Mg2Zn3Te2O3 (P1)

Mg2Zn3Te2O3 was derived from Mg2Zn3O5 (C2; itself made from ZnO by substitution) by replacing 40% of the O by S in an ordered pattern, then replacing S by Te.

The geometry is from HSE06 (our DFT code, 420 eV cutoff). Values from r2SCAN (our DFT code) follow a separate relaxation.

Computing times, on virtual CPUs of a shared AMD EPYC server
Method | k-points | One run
HSE06 (our DFT code) | 7×7×5 | 1.7 min on 6 CPUs
HSE06 (VASP) | 3×3×2 | not given
r2SCAN (our DFT code) | 7×7×5 | 3.3 min on 1 CPU
mBJ (VASP) | 7×7×5 | not given
mTASK (VASP) | 7×7×5 | not given
CAM-B3LYP (our DFT code) | 4×4×3 | 89 s on 2 CPUs
One run is the wall time to compute the 10-atom cell from scratch, at fixed geometry with those k-points, plus any analysis of its bands, orbitals and charges, which differs between methods. Semilocal runs correct the energies, forces and stresses of HSE06 (VASP) for a coarse k-mesh, and a single run's time leaves them out.

Spin-orbit coupling is left out of the properties listed below, though the crystal holds Te.

data_Mg2Zn3Te2O3
_symmetry_space_group_name_H-M 'P1'
_symmetry_Int_Tables_number 1
_cell_length_a 5.292
_cell_length_b 6.253
_cell_length_c 6.328
_cell_angle_alpha 79.62
_cell_angle_beta 65.52
_cell_angle_gamma 66.23
loop_
_atom_site_label
_atom_site_fract_x
_atom_site_fract_y
_atom_site_fract_z
Te1 0.3645 0.3794 0.8016
O1 0.9263 0.0203 0.0226
O2 0.5444 0.6005 0.1926
O3 0.1747 0.1817 0.3687
Te2 0.7686 0.8036 0.5781
Mg1 0.3071 0.7579 0.9954
Mg2 0.9061 0.2939 0.1738
Zn1 0.575 0.9109 0.2442
Zn2 0.2518 0.451 0.4244
Zn3 0.9315 0.1009 0.6986

Property | Method and value
Band gap (eV) | HSE06 gives 1.46, r2SCAN gives 1.07
Formation energy (eV/atom) | HSE06 gives −1.300, r2SCAN gives −1.363
Volume per atom (Å³) | HSE06 gives 17.44, r2SCAN gives 17.35

In HSE06 the gap is indirect; the conduction edge is mainly Zn s and Te s. CAM-B3LYP typically makes a semiconductor's gap 2.5 eV too wide. The hybrid CAM-B3LYP in our DFT code disagrees on the band gap, giving 4.02 eV. Local-orbital LDA in the program GPAW disagrees on the band gap, giving 0.42 eV.

At 0 K, the machine-learned potential MACE-MPA-0 finds no imaginary vibration in a supercell of 80 atoms.